Relaxed structures: Ca3CdO4

Films of Ca3CdO4 with (110) faces were cut to different thicknesses. Each has the bulk's composition, and bare surfaces. Indices refer to the conventional cell of the ordered crystal (P4/mmm). On the cubic axes of the simpler crystal in which Ca and Cd aren't told apart, (110) is of the type {100}. The in-plane lattice was held at the bulk's, and all atoms relaxed.

Ca3CdO4 (P4/mmm), relaxed in PBEsol:
{"group": "P4/mmm", "cell": {"a": 3.361, "c": 9.454}, "sites": [["Ca", "1b", 0, 0, 0.5], ["Ca", "2h", 0.5, 0.5, 0.2453], ["Cd", "1a", 0, 0, 0], ["O", "1c", 0.5, 0.5, 0], ["O", "1d", 0.5, 0.5, 0.5], ["O", "2g", 0, 0, 0.2501]]}

The (110) surface of Ca3CdO4 (P4/mmm), 4.8 Å film, relaxed in PBEsol:
16
Lattice="9.4539 0 0 0 4.7533 0 0 0 15.3766" pbc="T T F"
O 0 0 6.457
Ca 2.31 0 6.499
Ca 7.144 0 6.499
Ca 4.727 2.377 6.54
O 4.727 0 6.566
Cd 0 2.377 6.595
O 2.342 2.377 6.575
O 7.112 2.377 6.575
Cd 0 0 8.782
O 2.342 0 8.802
Ca 4.727 0 8.836
O 7.112 0 8.802
O 4.727 2.377 8.811
O 0 2.377 8.92
Ca 2.31 2.377 8.878
Ca 7.144 2.377 8.878

The (110) surface of Ca3CdO4 (P4/mmm), 7.1 Å film, relaxed in PBEsol:
24
Lattice="9.4539 0 0 0 4.7533 0 0 0 17.7533" pbc="T T F"
O 0 0 6.543
Ca 2.317 0 6.519
O 4.727 0 6.539
Ca 7.137 0 6.519
O 2.344 2.377 6.531
Ca 4.727 2.377 6.53
O 7.11 2.377 6.531
Cd 0 2.377 6.564
Cd 0 0 8.877
O 2.381 0 8.877
Ca 4.727 0 8.877
O 7.073 0 8.877
O 0 2.377 8.877
Ca 2.312 2.377 8.877
O 4.727 2.377 8.877
Ca 7.142 2.377 8.877
O 0 0 11.21
Ca 2.317 0 11.234
O 4.727 0 11.215
Ca 7.137 0 11.234
Cd 0 2.377 11.189
O 2.344 2.377 11.223
Ca 4.727 2.377 11.223
O 7.11 2.377 11.223

The (110) surface of Ca3CdO4 (P4/mmm), 9.5 Å film, relaxed in PBEsol:
32
Lattice="9.4539 0 0 0 4.7533 0 0 0 20.1299" pbc="T T F"
O 0 0 6.541
Ca 2.318 0 6.515
O 4.727 0 6.535
Ca 7.136 0 6.515
O 2.331 2.377 6.544
Ca 4.727 2.377 6.531
O 7.123 2.377 6.544
Cd 0 2.377 6.586
O 4.727 2.377 8.846
Cd 0 0 8.86
O 2.384 0 8.851
Ca 4.727 0 8.87
O 7.069 0 8.851
O 0 2.377 8.934
Ca 2.316 2.377 8.888
Ca 7.138 2.377 8.888
O 0 0 11.196
Ca 2.316 0 11.242
Ca 7.138 0 11.242
O 4.727 0 11.284
Cd 0 2.377 11.27
O 2.384 2.377 11.279
Ca 4.727 2.377 11.26
O 7.069 2.377 11.279
Cd 0 0 13.544
O 2.331 0 13.586
Ca 4.727 0 13.599
O 7.123 0 13.586
O 0 2.377 13.589
Ca 2.318 2.377 13.614
O 4.727 2.377 13.594
Ca 7.136 2.377 13.614

The (110) surface of Ca3CdO4 (P4/mmm), 11.9 Å film, relaxed in PBEsol:
40
Lattice="9.4539 0 0 0 4.7533 0 0 0 22.5065" pbc="T T F"
O 0 0 6.545
Ca 2.316 0 6.516
O 4.727 0 6.535
Ca 7.138 0 6.516
O 2.331 2.377 6.54
Ca 4.727 2.377 6.527
O 7.123 2.377 6.54
Cd 0 2.377 6.584
O 4.727 2.377 8.844
Cd 0 0 8.872
O 2.373 0 8.859
Ca 4.727 0 8.871
O 7.081 0 8.859
O 0 2.377 8.931
Ca 2.318 2.377 8.885
Ca 7.136 2.377 8.885
O 0 0 11.253
Ca 2.319 0 11.253
O 4.727 0 11.253
Ca 7.135 0 11.253
Cd 0 2.377 11.253
O 2.388 2.377 11.253
Ca 4.727 2.377 11.253
O 7.066 2.377 11.253
Cd 0 0 13.634
O 2.373 0 13.647
Ca 4.727 0 13.636
O 7.081 0 13.647
O 0 2.377 13.575
Ca 2.318 2.377 13.621
Ca 7.136 2.377 13.621
O 4.727 2.377 13.663
Cd 0 2.377 15.923
O 0 0 15.961
Ca 2.316 0 15.99
O 4.727 0 15.971
Ca 7.138 0 15.99
O 2.331 2.377 15.967
Ca 4.727 2.377 15.979
O 7.123 2.377 15.967
